Relaxed structures: InSe

In InSe, one Se atom in 14 (site 1 of 2) was replaced by S, Cl or As. All runs used one cell of 28 atoms, in which the atoms and the lattice relaxed.

S substituting for Se (site 1 of 2) in InSe (R3m), 1 in 14, relaxed in PBE+D3(BJ):
{"group": "R3", "cell": {"a": 10.651, "c": 24.863}, "sites": [["In", "3a", 0, 0, 0.7136], ["In", "3a", 0, 0, 0.8258], ["In", "9b", 0.046, 0.8125, 0.3807], ["In", "9b", 0.0463, 0.8094, 0.4931], ["In", "9b", 0.1432, 0.4286, 0.8263], ["In", "9b", 0.1441, 0.4279, 0.714], ["S", "3a", 0, 0, 0.3349], ["Se", "3a", 0, 0, 0.5455], ["Se", "9b", 0.0477, 0.8102, 0.2117], ["Se", "9b", 0.0499, 0.8099, 0.9955], ["Se", "9b", 0.1427, 0.4264, 0.329], ["Se", "9b", 0.1434, 0.4285, 0.5443]]}

S substituting for Se (site 1 of 2) in InSe (R3m), 1 in 14, relaxed in r2SCAN+rVV10:
{"group": "R3", "cell": {"a": 10.605, "c": 25.206}, "sites": [["In", "3a", 0, 0, 0.7145], ["In", "3a", 0, 0, 0.8249], ["In", "9b", 0.046, 0.8125, 0.3817], ["In", "9b", 0.0465, 0.8095, 0.4923], ["In", "9b", 0.1432, 0.4286, 0.8253], ["In", "9b", 0.144, 0.4279, 0.7148], ["S", "3a", 0, 0, 0.337], ["Se", "3a", 0, 0, 0.5433], ["Se", "9b", 0.0478, 0.8102, 0.2094], ["Se", "9b", 0.0498, 0.8098, 0.9978], ["Se", "9b", 0.1427, 0.4264, 0.3313], ["Se", "9b", 0.1433, 0.4286, 0.5421]]}

Cl substituting for Se (site 1 of 2) in InSe (R3m), 1 in 14, relaxed in PBE+D3(BJ):
{"group": "R3", "cell": {"a": 10.742, "c": 24.849}, "sites": [["Cl", "3a", 0, 0, 0.3363], ["In", "3a", 0, 0, 0.7125], ["In", "3a", 0, 0, 0.8255], ["In", "9b", 0.0474, 0.8075, 0.4955], ["In", "9b", 0.0505, 0.7984, 0.3821], ["In", "9b", 0.1428, 0.4298, 0.7132], ["In", "9b", 0.1436, 0.4285, 0.826], ["Se", "3a", 0, 0, 0.5446], ["Se", "9b", 0.047, 0.8094, 0.9944], ["Se", "9b", 0.0478, 0.813, 0.2116], ["Se", "9b", 0.1412, 0.4281, 0.3277], ["Se", "9b", 0.1421, 0.4309, 0.5446]]}

As substituting for Se (site 1 of 2) in InSe (R3m), 1 in 14, relaxed in PBE+D3(BJ):
{"group": "R3", "cell": {"a": 10.75, "c": 24.455}, "sites": [["As", "3a", 0, 0, 0.3237], ["In", "3a", 0, 0, 0.7157], ["In", "3a", 0, 0, 0.8296], ["In", "9b", 0.0466, 0.8163, 0.3772], ["In", "9b", 0.048, 0.8079, 0.4926], ["In", "9b", 0.1416, 0.4285, 0.714], ["In", "9b", 0.1423, 0.4283, 0.8281], ["Se", "3a", 0, 0, 0.5433], ["Se", "9b", 0.0455, 0.8095, 0.9964], ["Se", "9b", 0.0472, 0.8095, 0.2128], ["Se", "9b", 0.1422, 0.4269, 0.5465], ["Se", "9b", 0.1442, 0.432, 0.3297]]}
